Relaxed structures: Zn3P2

In Zn3P2, one Zn atom in 24 (site 2 of 3) was replaced by Co or Te. All runs used one cell of 40 atoms, in which the atoms and the lattice relaxed.

Zn3P2 (P42/nmc), relaxed in HSE06:
{"group": "P4_2/nmc", "origin": 2, "cell": {"a": 8.099, "c": 11.409}, "sites": [["P", "4c", 0.25, 0.75, 0.5032], ["P", "4d", 0.25, 0.25, 0.0053], ["P", "8f", 0.0046, 0.5046, 0.25], ["Zn", "8g", 0.0032, 0.75, 0.3975], ["Zn", "8g", 0.0338, 0.25, 0.8655], ["Zn", "8g", 0.0338, 0.75, 0.8561]]}

Zn3P2 (P42/nmc), relaxed in r2SCAN+rVV10:
{"group": "P4_2/nmc", "origin": 2, "cell": {"a": 8.004, "c": 11.274}, "sites": [["P", "4c", 0.25, 0.75, 0.503], ["P", "4d", 0.25, 0.25, 0.0042], ["P", "8f", 0.0035, 0.5035, 0.25], ["Zn", "8g", 0.0028, 0.75, 0.3965], ["Zn", "8g", 0.0321, 0.25, 0.8652], ["Zn", "8g", 0.0323, 0.75, 0.8573]]}

Co substituting for Zn (site 2 of 3) in Zn3P2 (P42/nmc), 1 in 24, spin-polarized, relaxed in HSE06:
40
Lattice="8.0812 0 0 0 8.0825 -0.0005 0 -0.0007 11.4021" pbc="T T T"
P 2.059 6.032 0.032
P 6.022 6.032 0.032
Zn 1.788 0.024 1.243
Zn 6.293 0.024 1.243
Zn 1.78 4.035 1.343
Zn 6.301 4.035 1.343
Co 4.041 2.018 1.501
Zn 4.041 5.997 1.765
P 0 0.018 2.809
P 4.041 0.03 2.754
P 4.041 3.924 2.86
P 0 4.042 2.906
Zn 0 2.002 4.035
Zn 0 6.096 4.002
Zn 2.304 0 4.377
Zn 5.777 0 4.377
Zn 2.297 4.019 4.482
Zn 5.784 4.019 4.482
P 1.983 1.967 5.714
P 6.099 1.967 5.714
P 1.989 6.085 5.679
P 6.092 6.085 5.679
Zn 4.041 2.308 6.906
Zn 4.041 5.797 6.909
Zn 0 2.273 7.042
Zn 0 5.771 7.002
Zn 1.991 8.063 7.38
Zn 6.09 8.063 7.38
P 4.041 4.048 8.518
P 4.041 8.06 8.486
P 0 4.037 8.616
P 0 8.064 8.598
Zn 2.046 4.102 9.732
Zn 6.035 4.102 9.732
Zn 4.041 1.794 10.006
Zn 4.041 6.377 10.138
Zn 0 1.754 10.191
Zn 0 6.355 10.244
P 2.077 2.067 11.389
P 6.004 2.067 11.389

Co substituting for Zn (site 2 of 3) in Zn3P2 (P42/nmc), 1 in 24, spin-polarized, relaxed in PBEsol (doubtful):
40
Lattice="7.9192 0 0 0 7.8884 -0.0048 0 -0.0067 11.2303" pbc="T T T"
P 2.02 5.941 0.115
P 5.899 5.941 0.115
Zn 1.88 0.117 1.297
Zn 6.039 0.117 1.297
Co 3.96 1.91 1.285
Zn 1.854 3.917 1.344
Zn 6.066 3.917 1.344
Zn 3.96 5.829 1.834
P 0 0.15 2.727
P 3.96 0.152 2.726
P 3.96 3.599 2.758
P 0 3.988 2.806
Zn 0 6.032 3.861
Zn 0 2.036 4.07
Zn 2.211 0.004 4.3
Zn 5.708 0.004 4.3
Zn 2.224 3.836 4.348
Zn 5.695 3.836 4.348
P 1.955 5.872 5.505
P 5.964 5.872 5.505
P 1.942 1.898 5.696
P 5.977 1.898 5.696
Zn 0 5.615 6.835
Zn 3.96 5.709 6.757
Zn 3.96 2.224 6.88
Zn 0 2.12 7.056
Zn 1.947 7.762 7.215
Zn 5.972 7.762 7.215
P 3.96 4.026 8.388
P 3.96 7.836 8.353
P 0 3.969 8.499
P 0 7.789 8.469
Zn 2.009 4.072 9.644
Zn 5.91 4.072 9.644
Zn 3.96 1.818 9.765
Zn 0 1.689 10.028
Zn 3.96 6.212 10.036
Zn 0 6.137 10.143
P 2.062 2.034 11.154
P 5.857 2.034 11.154

Co substituting for Zn (site 2 of 3) in Zn3P2 (P42/nmc), 1 in 24, spin-polarized, relaxed in r2SCAN:
40
Lattice="8.0024 0 0 0 8.0047 -0.0145 0 -0.0204 11.3026" pbc="T T T"
P 2.04 6.015 0.049
P 5.963 6.015 0.049
Zn 1.817 0.074 1.261
Zn 6.185 0.074 1.261
Zn 1.787 4.011 1.325
Zn 6.215 4.011 1.325
Co 4.001 1.901 1.416
Zn 4.001 5.866 1.779
P 4.001 7.994 2.72
P 0 0.098 2.768
P 4.001 3.752 2.799
P 0 4.052 2.856
Zn 0 6.101 3.92
Zn 0 2.043 4.025
Zn 2.275 7.987 4.331
Zn 5.727 7.987 4.331
Zn 2.275 3.932 4.416
Zn 5.727 3.932 4.416
P 1.973 5.981 5.59
P 6.029 5.981 5.59
P 1.969 1.921 5.68
P 6.033 1.921 5.68
Zn 4.001 5.757 6.828
Zn 4.001 2.296 6.856
Zn 0 5.662 6.898
Zn 0 2.193 7.006
Zn 1.977 7.933 7.296
Zn 6.026 7.933 7.296
P 4.001 4.036 8.434
P 4.001 7.978 8.413
P 0 3.976 8.533
P 0 7.93 8.508
Zn 2.026 4.081 9.653
Zn 5.977 4.081 9.653
Zn 4.001 1.813 9.89
Zn 0 1.671 10.11
Zn 4.001 6.327 10.07
Zn 0 6.252 10.163
P 2.061 2.061 11.269
P 5.941 2.061 11.269

Co substituting for Zn (site 2 of 3) in Zn3P2 (P42/nmc), 1 in 24, spin-polarized, relaxed in r2SCAN+rVV10:
40
Lattice="7.971 0 0 0 7.9714 -0.0162 0 -0.0228 11.2505" pbc="T T T"
P 2.03 6.002 0.059
P 5.941 6.002 0.059
Zn 1.819 0.087 1.26
Zn 6.152 0.087 1.26
Zn 1.788 3.996 1.323
Zn 6.183 3.996 1.323
Co 3.986 1.871 1.391
Zn 3.986 5.825 1.772
P 3.986 7.949 2.709
P 0 0.128 2.754
P 3.986 3.706 2.781
P 0 4.05 2.842
Zn 0 6.098 3.897
Zn 0 2.054 4.032
Zn 2.254 7.955 4.302
Zn 5.717 7.955 4.302
Zn 2.26 3.902 4.387
Zn 5.711 3.902 4.387
P 1.966 5.945 5.551
P 6.005 5.945 5.551
P 1.963 1.909 5.665
P 6.008 1.909 5.665
Zn 3.986 2.276 6.843
Zn 3.986 5.748 6.788
Zn 0 5.629 6.858
Zn 0 2.159 6.996
Zn 1.968 7.877 7.248
Zn 6.003 7.877 7.248
P 3.986 4.035 8.393
P 3.986 7.946 8.37
P 0 3.958 8.497
P 0 7.88 8.465
Zn 2.019 4.077 9.619
Zn 5.952 4.077 9.619
Zn 3.986 1.824 9.827
Zn 3.986 6.301 10.026
Zn 0 1.661 10.055
Zn 0 6.202 10.114
P 2.051 2.057 11.206
P 5.92 2.057 11.206

Te substituting for Zn (site 2 of 3) in Zn3P2 (P42/nmc), 1 in 24, relaxed in HSE06:
40
Lattice="8.1367 0 0 0 8.0233 0.2133 0 0.2996 11.7531" pbc="T T T"
P 2.142 5.879 0.259
P 5.995 5.879 0.259
Zn 1.589 3.757 1.247
Zn 6.548 3.757 1.247
Zn 1.665 7.988 1.369
Zn 6.472 7.988 1.369
Zn 4.068 6.279 1.893
Te 4.068 2.827 2.124
P 4.068 0.44 2.982
P 0 3.999 3.075
P 0 8.087 3.089
P 4.068 4.689 3.712
Zn 0 6.075 4.212
Zn 0 2.008 4.252
Zn 2.261 0.291 4.518
Zn 5.876 0.291 4.518
Zn 2.127 4.242 4.917
Zn 6.01 4.242 4.917
P 1.955 2.163 6.011
P 6.182 2.163 6.011
P 1.968 6.36 6.027
P 6.168 6.36 6.027
Zn 4.068 5.866 7.098
Zn 4.068 2.356 7.275
Zn 0 2.443 7.381
Zn 0 6.084 7.373
Zn 2.019 8.106 7.866
Zn 6.118 8.106 7.866
P 4.068 4.252 8.804
P 0 4.306 8.903
P 0 8.051 9.024
P 4.068 8.2 8.978
Zn 2.053 4.066 9.953
Zn 6.084 4.066 9.953
Zn 0 1.823 10.275
Zn 4.068 1.777 10.536
Zn 4.068 6.377 10.531
Zn 0 6.526 10.85
P 1.924 2.169 11.525
P 6.213 2.169 11.525

Te substituting for Zn (site 2 of 3) in Zn3P2 (P42/nmc), 1 in 24, relaxed in PBEsol:
40
Lattice="7.9866 0 0 0 7.9287 0.2344 0 0.3332 11.5297" pbc="T T T"
P 2.078 5.788 0.285
P 5.908 5.788 0.285
Zn 1.514 3.666 1.195
Zn 6.473 3.666 1.195
Zn 1.74 7.92 1.465
Zn 6.247 7.92 1.465
Zn 3.993 6.241 1.841
Te 3.993 2.883 2.013
P 3.993 0.437 2.844
P 0 3.884 3.057
P 0 7.909 3.075
P 3.993 4.721 3.647
Zn 0 1.895 4.216
Zn 0 5.941 4.237
Zn 2.229 0.307 4.418
Zn 5.758 0.307 4.418
Zn 2.034 4.196 4.745
Zn 5.953 4.196 4.745
P 1.947 2.167 5.897
P 6.04 2.167 5.897
P 1.955 6.284 5.914
P 6.032 6.284 5.914
Zn 3.993 5.744 6.977
Zn 3.993 2.32 7.185
Zn 0 2.389 7.259
Zn 0 6.049 7.261
Zn 1.996 8.009 7.702
Zn 5.991 8.009 7.702
P 3.993 4.196 8.706
P 0 4.254 8.742
P 0 7.979 8.859
P 3.993 8.096 8.853
Zn 1.996 4.226 9.899
Zn 5.991 4.226 9.899
Zn 0 1.908 9.989
Zn 3.993 1.9 10.245
Zn 3.993 6.298 10.359
Zn 0 6.656 10.776
P 1.881 2.133 11.285
P 6.106 2.133 11.285

Te substituting for Zn (site 2 of 3) in Zn3P2 (P42/nmc), 1 in 24, relaxed in r2SCAN:
40
Lattice="8.0565 0 0 0 7.9727 0.2317 0 0.3265 11.6822" pbc="T T T"
P 2.119 5.836 0.27
P 5.937 5.836 0.27
Zn 1.564 3.722 1.224
Zn 6.493 3.722 1.224
Zn 1.663 7.93 1.393
Zn 6.394 7.93 1.393
Zn 4.028 6.294 1.902
Te 4.028 2.85 2.114
P 4.028 0.436 2.976
P 0 3.944 3.052
P 0 7.998 3.086
P 4.028 4.715 3.702
Zn 0 1.961 4.215
Zn 0 5.998 4.204
Zn 2.238 0.311 4.506
Zn 5.818 0.311 4.506
Zn 2.097 4.247 4.887
Zn 5.96 4.247 4.887
P 1.941 2.18 5.973
P 6.115 2.18 5.973
P 1.948 6.339 6.015
P 6.109 6.339 6.015
Zn 4.028 5.821 7.054
Zn 4.028 2.353 7.239
Zn 0 2.443 7.334
Zn 0 6.075 7.361
Zn 2.003 8.069 7.842
Zn 6.053 8.069 7.842
P 4.028 4.237 8.762
P 0 4.282 8.845
P 0 8.021 8.994
P 4.028 8.169 8.959
Zn 2.029 4.081 9.913
Zn 6.028 4.081 9.913
Zn 0 1.851 10.187
Zn 4.028 1.799 10.468
Zn 4.028 6.35 10.482
Zn 0 6.573 10.853
P 1.9 2.166 11.453
P 6.156 2.166 11.453

Te substituting for Zn (site 2 of 3) in Zn3P2 (P42/nmc), 1 in 24, relaxed in r2SCAN+rVV10:
40
Lattice="8.0218 0 0 0 7.9392 0.2319 0 0.3273 11.6132" pbc="T T T"
P 2.102 5.8 0.274
P 5.92 5.8 0.274
Zn 1.541 3.685 1.214
Zn 6.481 3.685 1.214
Zn 1.68 7.906 1.409
Zn 6.342 7.906 1.409
Zn 4.011 6.26 1.874
Te 4.011 2.85 2.077
P 4.011 0.436 2.929
P 0 3.924 3.053
P 0 7.959 3.076
P 4.011 4.701 3.677
Zn 0 1.94 4.215
Zn 0 5.976 4.213
Zn 2.231 0.308 4.469
Zn 5.791 0.308 4.469
Zn 2.066 4.219 4.826
Zn 5.956 4.219 4.826
P 1.941 2.17 5.941
P 6.081 2.17 5.941
P 1.946 6.303 5.972
P 6.076 6.303 5.972
Zn 4.011 5.78 7.015
Zn 4.011 2.337 7.211
Zn 0 2.419 7.303
Zn 0 6.052 7.316
Zn 1.997 8.028 7.783
Zn 6.025 8.028 7.783
P 4.011 4.213 8.73
P 0 4.265 8.802
P 0 7.985 8.937
P 4.011 8.123 8.907
Zn 2.018 4.137 9.905
Zn 6.004 4.137 9.905
Zn 0 1.875 10.092
Zn 4.011 1.824 10.379
Zn 4.011 6.315 10.419
Zn 0 6.576 10.807
P 1.888 2.144 11.374
P 6.133 2.144 11.374
